AlSbSe (Cm)

AlSbSe was derived from InSbSe (Cm) by replacing In by Al.

We optimised the atoms and lattice with plane-wave r2SCAN+rVV10 in VASP, keeping the symmetry. We then ran the hybrid HSE06 (VASP) and LAK (VASP) on the result. For comparison we relaxed it with rev-vdW-DF2 (VASP).

Computing times, on virtual CPUs of a shared AMD EPYC server
Method | k-points | One run
r2SCAN+rVV10 (VASP) | 7×5×7 | 4 min on 2 CPUs
rev-vdW-DF2 (VASP) | 7×5×7 | 2.5 min on 1 CPU
LAK (VASP) | 7×5×7 | 7.2 min on 1 CPU
TM (VASP) | 7×5×7 | 4.9 min on 1 CPU
SCAN0 (VASP) | 4×3×4 | 4.5 min on 6 CPUs
HSE06 (VASP) | 4×3×4 | 4.7 min on 6 CPUs
One run is the wall time to compute the 6-atom cell from scratch, at fixed geometry with those k-points, plus any analysis of its bands, orbitals and charges, which differs between methods.

Spin-orbit coupling is left out of the properties listed below, though the crystal holds Sb.

Band gap (eV): r2SCAN+rVV10 gives 1.29, HSE06 gives 1.71, rev-vdW-DF2 gives 1.00, LAK gives 1.45
Formation energy (eV/atom): r2SCAN+rVV10 gives −0.551, rev-vdW-DF2 gives −0.473
Volume per atom (Å³): r2SCAN+rVV10 gives 29.57, rev-vdW-DF2 gives 29.54
Harmonic-mean electron mass (m_e): r2SCAN+rVV10 gives 0.545, rev-vdW-DF2 gives 0.533
Harmonic-mean hole mass (m_e): rev-vdW-DF2 gives 0.40

In r2SCAN+rVV10 the gap is indirect; the valence edge is mainly Sb p and Se p; the conduction edge is mainly Sb p. SCAN0 typically makes a semiconductor's gap 0.7 eV too wide. The hybrid SCAN0 in the program VASP disagrees on the band gap, giving 2.35 eV.

The crystal is monoclinic (Cm). Its primitive cell in POSCAR format:
AlSbSe
1.0
0 3.9081 0
-2.6165 0 5.719
7.8543 -1.954 0.1828
Se Al Sb
2 2 2
Direct
0.5708 0.2461 0.1415
0.0951 0.7696 0.1903
0.0026 0.0004 0.0051
0.5104 0.547 0.0208
0.8213 0.7607 0.6427
0.3273 0.4403 0.6546

Al has 1 Sb at 2.64 to 2.68 and 3 Se at 2.43 to 2.47 Å.